Relaxed structures: IrCuAl2

Hydrostatic pressure was applied to IrCuAl2. The atoms and the lattice relaxed at each pressure.

IrCuAl2 (P4/mmm), at 2 GPa, relaxed in PBEsol (VASP):
{"group": "P4/mmm", "cell": {"a": 2.956, "c": 5.951}, "sites": [["Al", "2g", 0, 0, 0.2448], ["Cu", "1c", 0.5, 0.5, 0], ["Ir", "1d", 0.5, 0.5, 0.5]]}

IrCuAl2 (P4/mmm), at 4 GPa, relaxed in PBEsol (VASP):
{"group": "P4/mmm", "cell": {"a": 2.947, "c": 5.926}, "sites": [["Al", "2g", 0, 0, 0.2442], ["Cu", "1c", 0.5, 0.5, 0], ["Ir", "1d", 0.5, 0.5, 0.5]]}

IrCuAl2 (P4/mmm), at 8 GPa, relaxed in PBEsol (VASP):
{"group": "P4/mmm", "cell": {"a": 2.931, "c": 5.88}, "sites": [["Al", "2g", 0, 0, 0.2433], ["Cu", "1c", 0.5, 0.5, 0], ["Ir", "1d", 0.5, 0.5, 0.5]]}
